Computed properties of Y3In3Se2S4 (P1)

Y3In3Se2S4 was modelled from YInSe2 (R3m) by replacing 66.7% of the Se by S in an ordered pattern.

Method
Our DFT code relaxed the cell in PBEsol, with our DFT code's soft PAW datasets, plane waves to 420 eV, Gaussian smearing of 0.02 eV. That geometry also served for the hybrid HSE06 (VASP). A copy was also relaxed with the machine-learned potential PET-OMat-S.

Computing times, on virtual CPUs of a shared AMD EPYC server
Method | k-points | One run
PBEsol (our DFT code) | 4×4×3 | 73 s on 1 CPU
r2SCAN (our DFT code) | 4×4×3 | 70 s on 1 CPU
HSE06 (VASP) | 2×2×2 | not given
PET-OMat-S | n/a | under 1 s on 1 CPU
One run is the wall time to compute the 12-atom cell from scratch, at fixed geometry with those k-points, plus any analysis of its bands, orbitals and charges, which differs between methods.

The formation energy's elemental references include the S8 molecule. A review of the runs doubts the bulk modulus, band gap and volume per atom from r2SCAN (our DFT code), as this method may have relaxed the cell to another structure than the given one.

Structure
The crystal is triclinic (P1). Its primitive cell in POSCAR format:
Y3In3Se2S4
1.0
-5.9279 -3.4226 -0.002
5.925 -3.4176 0.0084
1.9825 1.1337 7.5709
S Se Y In
4 2 3 3
Direct
0.2705 0.3299 0.8083
0.5994 0.0026 0.7999
0.7375 0.6668 0.2044
0.0668 0.3379 0.1941
0.9292 0.6703 0.7816
0.4044 0.9955 0.223
0.9939 0.0043 0.0005
0.3412 0.6643 0.9977
0.667 0.333 0.0011
0.8511 0.0174 0.495
0.1507 0.6423 0.4838
0.4838 0.3357 0.497

Properties
Property | PBEsol | HSE06 | PET-OMat-S
Band gap (eV) | 0.55 | 1.24 | n/a
Formation energy (eV/atom) | −1.372 | n/a | −1.382
Volume per atom (Å³) | 25.57 | n/a | 27.77
Bulk modulus (GPa) | n/a | n/a | 19

In PBEsol the gap is indirect; the valence edge is mainly S p, In s and Se p; the conduction edge is mainly Y d. The hybrid HISS in our DFT code has no result, as it relaxes the crystal to another structure.

Stability
At 0 K, PBEsol finds a vibration that is very soft or unstable, though r2SCAN in our DFT code finds no imaginary vibration at the zone centre.